Pt5Pd (Cmmm)

This crystal was built from Pt5Cu (Cmmm) by replacing Cu by Pd.

Method
We optimised the atoms and lattice with plane-wave r2SCAN in our DFT code, keeping the symmetry. We then ran r2SCAN+SOC (our DFT code) on the result. For comparison we relaxed it with the hybrid HSE06 (our DFT code) and PBEsol (our DFT code).

Computing times, on virtual CPUs of a shared AMD EPYC server
Method | k-points | One run
r2SCAN (our DFT code) | 11×11×10 | 83 s on 1 CPU
PBEsol (our DFT code) | 11×11×10 | 63 s on 1 CPU
r2SCAN+SOC (our DFT code) | 11×11×10 | 2.4 min on 4 CPUs
SCAN+rVV10 (VASP) | 11×11×10 | not given
HSE06 (our DFT code) | 9×9×8 | 59 s on 8 CPUs
HISS+SOC (our DFT code) | 9×9×8 | 4 min on 16 CPUs
One run is the wall time to compute the 6-atom cell from scratch, at fixed geometry with those k-points, plus any analysis of its bands, orbitals and charges, which differs between methods.

HSE06 tends to make a metal's bands too wide and its moments too large, so a GGA is often nearer to measurement. The density of states is a broadened average over interpolated bands, and can be 20% or more from the value at the Fermi level itself.

Structure
The crystal is orthorhombic (Cmmm). Its primitive cell in extended XYZ format, in Å:
6
Lattice="1.9671 -5.899 0 1.9671 5.899 0 0 0 3.9303" pbc="T T T"
Pd 1.967 0 1.965
Pt 0 0 0
Pt 1.967 -1.973 0
Pt 1.967 1.973 0
Pt 1.967 -3.952 1.965
Pt 1.967 3.952 1.965

Properties
Property | Method and value
Formation energy (eV/atom) | r2SCAN gives −0.019, HSE06 gives −0.021, PBEsol gives −0.018
Volume per atom (Å³) | r2SCAN gives 15.20, HSE06 gives 15.05, PBEsol gives 14.93
Bulk modulus (GPa) | PBEsol gives 275
Density of states at E_F (states/eV per atom) | r2SCAN gives 1.72, HSE06 gives 1.23, PBEsol gives 1.78, r2SCAN+SOC gives 1.57
Shear modulus (GPa) | PBEsol gives 69
Debye temperature from elasticity (K) | PBEsol gives 253
Highest phonon at Γ (cm⁻¹) | r2SCAN gives 199, HSE06 gives 205, PBEsol gives 206

It has no band gap in r2SCAN, and the states at the Fermi level are mainly Pt d. It has none in HSE06 or HISS+SOC either. Local-orbital BLYP in the program SIESTA disagrees on the volume per atom, giving 16.57 Å³.

Stability
At 0 K, r2SCAN finds no imaginary vibration at the zone centre.